Relaxed structures: Ga4N2PAs

In Ga4N2PAs, one Ga atom in 16 (site 1 of 4) was replaced by Mg or Zn. All runs used one cell of 32 atoms, in which the atoms and the lattice relaxed.

Ga4N2PAs (Pm), relaxed in r2SCAN+SOC:
{"group": "Pm", "cell": {"a": 5.916, "b": 3.545, "c": 6.153, "beta": 90.01}, "sites": [["As", "1a", 0.6328, 0, 0.8353], ["Ga", "1a", 0.0427, 0, 0.8328], ["Ga", "1a", 0.4566, 0, 0.1739], ["Ga", "1b", 0.0302, 0.5, 0.3333], ["Ga", "1b", 0.4567, 0.5, 0.6592], ["N", "1a", 0.1259, 0, 0.1691], ["N", "1b", 0.1272, 0.5, 0.6639], ["P", "1b", 0.6279, 0.5, 0.3325]]}

Mg substituting for Ga (site 1 of 4) in Ga4N2PAs (Pm), 1 in 16, relaxed in r2SCAN:
32
Lattice="-5.9998 0 6.1018 6.001 0 6.103 -6.0004 7.0311 -0.0006" pbc="T T T"
Ga 0.202 0 0.995
As -2.178 3.502 1.006
N -5.211 5.284 2.025
Ga -3.256 5.312 2.032
Ga -3.263 1.773 2.147
P -2.13 1.757 4.1
Ga 0.221 1.768 4.062
P -8.13 5.274 4.099
Ga -5.779 5.263 4.062
P -2.262 5.262 4.054
Mg -3.463 0 4.994
Ga 2.741 0 5.046
Ga -3.261 3.482 5.03
N 0.792 0 5.075
N -5.222 3.493 5.08
N 0.779 3.538 5.081
As -2.115 0 7.032
Ga 0.291 0 7.145
As 3.771 0 7.137
Ga -5.726 3.507 7.126
As -2.177 3.529 7.108
Ga 0.275 3.524 7.127
N -5.21 1.747 8.127
Ga -3.255 1.719 8.135
N 0.785 1.772 8.18
N -5.215 5.259 8.18
Ga -3.263 5.258 8.249
Ga 0.12 1.749 10.186
P -2.261 1.769 10.156
Ga -5.881 5.282 10.186
Ga -3.26 3.549 11.132
N 0.556 0 11.174

Mg substituting for Ga (site 1 of 4) in Ga4N2PAs (Pm), 1 in 16, relaxed in PBEsol:
32
Lattice="-6.0146 0 6.0647 6.0186 0 6.0686 -6.0166 7.0058 -0.002" pbc="T T T"
Ga 0.197 0 0.996
As -2.175 3.481 1.003
N -5.226 5.27 2.011
Ga -3.269 5.307 1.997
Ga -3.279 1.77 2.158
Ga 0.242 1.76 4.039
Ga -5.774 5.246 4.037
P -2.268 5.241 4.016
P -2.115 1.737 4.105
P -8.131 5.269 4.103
Mg -3.517 0 4.935
N 0.801 0 5.048
Ga 2.752 0 5.019
N -5.238 3.479 5.05
Ga -3.276 3.468 4.995
N 0.779 3.527 5.052
As -2.098 0 6.936
Ga 0.317 0 7.108
As 3.781 0 7.11
Ga -5.729 3.494 7.085
As -2.173 3.525 7.069
Ga 0.287 3.512 7.087
N -5.224 1.736 8.078
Ga -3.267 1.699 8.064
N 0.786 1.768 8.141
N -5.231 5.238 8.139
Ga -3.277 5.236 8.225
P -2.266 1.764 10.083
Ga 0.111 1.75 10.126
Ga -5.906 5.255 10.124
N 0.525 0 11.11
Ga -3.274 3.538 11.062

Zn substituting for Ga (site 1 of 4) in Ga4N2PAs (Pm), 1 in 16, relaxed in r2SCAN:
32
Lattice="-5.962 0 6.101 5.9652 0 6.1042 -5.9636 7.0246 -0.0016" pbc="T T T"
Ga 0.243 0 0.988
As -2.169 3.502 1.005
N -5.19 5.274 2.034
Ga -3.245 1.759 2.127
Ga -3.24 5.296 2.051
P -2.18 1.727 4.109
Ga 0.185 1.761 4.066
P -8.144 5.297 4.108
Ga -5.779 5.264 4.064
P -2.222 5.265 4.059
Zn -3.341 0 5
Ga 2.716 0 5.046
Ga -3.243 3.494 5.028
N 0.768 0 5.074
N -5.199 3.501 5.076
N 0.765 3.524 5.078
As -2.156 0 7.026
Ga 0.261 0 7.137
As 3.775 0 7.124
Ga -5.693 3.508 7.125
As -2.168 3.522 7.107
Ga 0.27 3.516 7.127
N -5.188 1.751 8.137
Ga -3.239 1.729 8.154
N 0.773 1.761 8.17
N -5.19 5.263 8.169
Ga -3.243 5.266 8.23
Ga 0.166 1.737 10.19
P -2.22 1.759 10.162
Ga -5.798 5.287 10.188
Ga -3.241 3.531 11.131
N 0.654 0 11.175

Zn substituting for Ga (site 1 of 4) in Ga4N2PAs (Pm), 1 in 16, relaxed in PBEsol:
32
Lattice="-5.9719 0 6.0702 5.9781 0 6.0762 -5.975 7.0021 -0.003" pbc="T T T"
Ga 0.247 0 0.989
As -2.165 3.488 0.999
N -5.203 5.259 2.026
Ga -3.252 5.287 2.031
Ga -3.258 1.755 2.129
Ga 0.196 1.753 4.047
Ga -5.779 5.249 4.044
P -2.219 5.25 4.033
P -2.174 1.713 4.107
P -8.149 5.289 4.104
Zn -3.38 0 4.956
Ga 2.719 0 5.023
N -5.212 3.49 5.05
Ga -3.257 3.485 4.997
N 0.77 0 5.051
N 0.763 3.512 5.053
As -2.146 0 6.959
Ga 0.278 0 7.105
As 3.789 0 7.097
Ga -5.692 3.498 7.09
As -2.162 3.514 7.072
Ga 0.283 3.505 7.093
N -5.2 1.743 8.099
Ga -3.249 1.715 8.104
N 0.773 1.756 8.136
N -5.202 5.246 8.133
Ga -3.255 5.248 8.202
Ga 0.167 1.737 10.14
P -2.216 1.752 10.106
Ga -5.808 5.265 10.137
N 0.646 0 11.122
Ga -3.254 3.517 11.071

Zn substituting for Ga (site 1 of 4) in Ga4N2PAs (Pm), 1 in 16, relaxed in r2SCAN+SOC:
32
Lattice="-5.9611 0 6.1022 5.9647 0 6.1057 -5.9629 7.0222 -0.0017" pbc="T T T"
Ga 0.243 0 0.988
As -2.169 3.501 1.004
N -5.189 5.272 2.035
Ga -3.244 1.758 2.127
Ga -3.239 5.294 2.053
P -2.18 1.726 4.109
Ga 0.184 1.76 4.067
P -8.143 5.296 4.107
Ga -5.779 5.262 4.065
P -2.221 5.263 4.06
Zn -3.339 0 5.003
Ga 2.716 0 5.047
Ga -3.242 3.492 5.029
N 0.768 0 5.075
N -5.198 3.499 5.077
N 0.765 3.523 5.079
As -2.156 0 7.029
Ga 0.26 0 7.139
As 3.775 0 7.124
Ga -5.693 3.507 7.127
As -2.167 3.521 7.108
Ga 0.27 3.515 7.128
N -5.187 1.75 8.139
Ga -3.238 1.728 8.157
N 0.773 1.761 8.172
N -5.19 5.261 8.171
Ga -3.243 5.264 8.231
Ga 0.166 1.736 10.192
P -2.219 1.759 10.164
Ga -5.797 5.286 10.191
Ga -3.24 3.53 11.133
N 0.655 0 11.178
